Relaxed structures: LaIrAuGa2

Films of LaIrAuGa2 with (100) faces were cut to different thicknesses. Each has the bulk's composition, and bare surfaces. Indices refer to the conventional cell of the ordered crystal (P4/nmm). The in-plane lattice was held at the bulk's, and all atoms relaxed.

LaIrAuGa2 (P4/nmm), relaxed in PBEsol (GPAW):
{"group": "P4/nmm", "origin": 2, "cell": {"a": 4.301, "c": 10.61}, "sites": [["Au", "2a", 0.25, 0.75, 0], ["Ga", "2b", 0.25, 0.75, 0.5], ["Ga", "2c", 0.25, 0.25, 0.1406], ["Ir", "2c", 0.25, 0.25, 0.3724], ["La", "2c", 0.25, 0.25, 0.7358]]}

The (100) surface of LaIrAuGa2 (P4/nmm), 4.3 Å film, relaxed in r2SCAN (VASP):
10
Lattice="4.3472 0 0 0 10.5493 0 0 0 15.1462" pbc="T T F"
La 0 8.364 6.206
Ga 0 1.467 6.296
Au 2.174 0.142 6.463
Ga 2.174 4.606 6.911
Ir 2.174 7.029 7.488
Ir 0 3.52 7.658
Ga 0 5.943 8.236
Au 0 10.407 8.683
La 2.174 2.185 8.94
Ga 2.174 9.082 8.851

The (100) surface of LaIrAuGa2 (P4/nmm), 4.3 Å film, relaxed in PBEsol (GPAW):
10
Lattice="4.3009 0 0 0 10.6108 0 0 0 15.1462" pbc="T T F"
La 0 8.425 6.245
Ga 0 1.483 6.28
Au 2.15 0.111 6.498
Ga 2.15 4.64 6.9
Ir 2.15 7.078 7.491
Ir 0 3.532 7.656
Ga 0 5.971 8.246
Au 0 10.5 8.648
La 2.15 2.186 8.901
Ga 2.15 9.128 8.867

The (100) surface of LaIrAuGa2 (P4/nmm), 6.4 Å film, relaxed in r2SCAN (VASP):
15
Lattice="4.3472 0 0 0 10.5493 0 0 0 17.2923" pbc="T T F"
Ga 0 1.464 6.282
Au 2.174 0.084 6.518
Ga 2.174 5.138 6.495
Ir 0 3.915 6.559
La 0 7.768 6.742
Au 0 0.034 8.646
La 2.174 2.756 8.646
Ga 0 5.205 8.646
Ir 2.174 6.714 8.646
Ga 2.174 9.194 8.646
La 0 7.768 10.55
Ir 0 3.915 10.733
Au 2.174 0.084 10.774
Ga 2.174 5.138 10.797
Ga 0 1.464 11.01

The (100) surface of LaIrAuGa2 (P4/nmm), 6.4 Å film, relaxed in PBEsol (GPAW):
15
Lattice="4.3009 0 0 0 10.6108 0 0 0 17.2923" pbc="T T F"
Ga 0 1.483 6.308
Au 2.15 0.077 6.545
Ga 2.15 5.181 6.488
Ir 0 3.93 6.575
La 0 7.801 6.772
Au 0 0.043 8.646
La 2.15 2.794 8.646
Ga 0 5.244 8.646
Ir 2.15 6.748 8.646
Ga 2.15 9.223 8.646
La 0 7.801 10.521
Au 2.15 0.077 10.747
Ir 0 3.93 10.717
Ga 2.15 5.181 10.805
Ga 0 1.483 10.984

The (100) surface of LaIrAuGa2 (P4/nmm), 8.6 Å film, relaxed in r2SCAN (VASP):
20
Lattice="4.3472 0 0 0 10.5493 0 0 0 19.4385" pbc="T T F"
Ga 2.174 4.903 5.941
Ga 0 1.765 6.32
Au 2.174 0.316 6.744
La 0 7.653 6.664
Ir 0 4.195 6.774
Ir 2.174 6.395 8.132
La 2.174 2.79 8.553
Ga 2.174 8.882 8.676
Au 0 10.4 8.694
Ga 0 5.228 8.962
Ga 2.174 5.321 10.477
Au 2.174 0.149 10.745
Ga 0 1.667 10.763
La 0 7.759 10.885
Ir 0 4.154 11.306
Ir 2.174 6.354 12.664
Au 0 10.233 12.694
La 2.174 2.896 12.775
Ga 2.174 8.784 13.119
Ga 0 5.646 13.497

The (100) surface of LaIrAuGa2 (P4/nmm), 8.6 Å film, relaxed in PBEsol (GPAW):
20
Lattice="4.3009 0 0 0 10.6108 0 0 0 19.4385" pbc="T T F"
Ga 2.15 4.979 5.955
Ga 0 1.729 6.38
La 0 7.74 6.713
Au 2.15 0.276 6.803
Ir 0 4.182 6.798
Ir 2.15 6.433 8.134
La 2.15 2.83 8.531
Ga 2.15 8.915 8.719
Au 0 10.465 8.709
Ga 0 5.267 8.96
Ga 2.15 5.344 10.478
Au 2.15 0.146 10.73
Ga 0 1.695 10.72
La 0 7.781 10.908
Ir 0 4.178 11.305
Ir 2.15 6.428 12.641
Au 0 10.335 12.635
La 2.15 2.871 12.725
Ga 2.15 8.882 13.059
Ga 0 5.631 13.483
